Relaxed structures: In5GaPAs5

In In5GaPAs5, every P atom was replaced by N or Sb. Each began in the structure of In5GaPAs5, and the atoms and the lattice relaxed within its symmetry.

In5GaPAs5 (P3m1), relaxed in optB88-vdW (CP2K):
{"group": "P3m1", "cell": {"a": 4.315, "c": 21.192}, "sites": [["As", "1a", 0, 0, 0.3313], ["As", "1b", "1/3", "2/3", 0.5023], ["As", "1b", "1/3", "2/3", 0.9902], ["As", "1c", "2/3", "1/3", 0.1604], ["As", "1c", "2/3", "1/3", 0.6733], ["Ga", "1b", "1/3", "2/3", 0.8723], ["In", "1a", 0, 0, 0.2048], ["In", "1a", 0, 0, 0.7181], ["In", "1b", "1/3", "2/3", 0.3758], ["In", "1c", "2/3", "1/3", 0.0339], ["In", "1c", "2/3", "1/3", 0.5469], ["P", "1a", 0, 0, 0.8409]]}

In5GaNAs5 (P3m1), unstable to distortion according to a learned potential, relaxed in PBEsol (VASP):
{"group": "P3m1", "cell": {"a": 4.154, "c": 20.422}, "sites": [["As", "1a", 0, 0, 0.3308], ["As", "1b", "1/3", "2/3", 0.5071], ["As", "1b", "1/3", "2/3", 0.9793], ["As", "1c", "2/3", "1/3", 0.1545], ["As", "1c", "2/3", "1/3", 0.6833], ["Ga", "1b", "1/3", "2/3", 0.8592], ["In", "1a", 0, 0, 0.2024], ["In", "1a", 0, 0, 0.7338], ["In", "1b", "1/3", "2/3", 0.379], ["In", "1c", "2/3", "1/3", 0.0259], ["In", "1c", "2/3", "1/3", 0.556], ["N", "1a", 0, 0, 0.8388]]}

In5GaNAs5 (P3m1), unstable to distortion according to a learned potential, relaxed in optB88-vdW (CP2K):
{"group": "P3m1", "cell": {"a": 4.242, "c": 20.805}, "sites": [["As", "1a", 0, 0, 0.3307], ["As", "1b", "1/3", "2/3", 0.507], ["As", "1b", "1/3", "2/3", 0.98], ["As", "1c", "2/3", "1/3", 0.1547], ["As", "1c", "2/3", "1/3", 0.6833], ["Ga", "1b", "1/3", "2/3", 0.8599], ["In", "1a", 0, 0, 0.2021], ["In", "1a", 0, 0, 0.7337], ["In", "1b", "1/3", "2/3", 0.3786], ["In", "1c", "2/3", "1/3", 0.0258], ["In", "1c", "2/3", "1/3", 0.5557], ["N", "1a", 0, 0, 0.8385]]}

In5GaSbAs5 (P3m1), relaxed in r2SCAN (VASP):
{"group": "P3m1", "cell": {"a": 4.323, "c": 21.182}, "sites": [["As", "1a", 0, 0, 0.3318], ["As", "1b", "1/3", "2/3", 0.4982], ["As", "1b", "1/3", "2/3", 0.9989], ["As", "1c", "2/3", "1/3", 0.1653], ["As", "1c", "2/3", "1/3", 0.6647], ["Ga", "1b", "1/3", "2/3", 0.883], ["In", "1a", 0, 0, 0.2069], ["In", "1a", 0, 0, 0.7067], ["In", "1b", "1/3", "2/3", 0.3733], ["In", "1c", "2/3", "1/3", 0.0405], ["In", "1c", "2/3", "1/3", 0.5398], ["Sb", "1a", 0, 0, 0.8407]]}

In5GaSbAs5 (P3m1), relaxed in PBEsol (VASP):
{"group": "P3m1", "cell": {"a": 4.309, "c": 21.112}, "sites": [["As", "1a", 0, 0, 0.3319], ["As", "1b", "1/3", "2/3", 0.4984], ["As", "1b", "1/3", "2/3", 0.9988], ["As", "1c", "2/3", "1/3", 0.1654], ["As", "1c", "2/3", "1/3", 0.6648], ["Ga", "1b", "1/3", "2/3", 0.8827], ["In", "1a", 0, 0, 0.207], ["In", "1a", 0, 0, 0.7067], ["In", "1b", "1/3", "2/3", 0.3735], ["In", "1c", "2/3", "1/3", 0.0405], ["In", "1c", "2/3", "1/3", 0.5399], ["Sb", "1a", 0, 0, 0.8405]]}

In5GaSbAs5 (P3m1), relaxed in optB88-vdW (CP2K):
{"group": "P3m1", "cell": {"a": 4.397, "c": 21.528}, "sites": [["As", "1a", 0, 0, 0.3321], ["As", "1b", "1/3", "2/3", 0.4985], ["As", "1b", "1/3", "2/3", 0.9987], ["As", "1c", "2/3", "1/3", 0.1655], ["As", "1c", "2/3", "1/3", 0.6648], ["Ga", "1b", "1/3", "2/3", 0.8823], ["In", "1a", 0, 0, 0.2071], ["In", "1a", 0, 0, 0.7065], ["In", "1b", "1/3", "2/3", 0.3736], ["In", "1c", "2/3", "1/3", 0.0405], ["In", "1c", "2/3", "1/3", 0.5399], ["Sb", "1a", 0, 0, 0.8404]]}
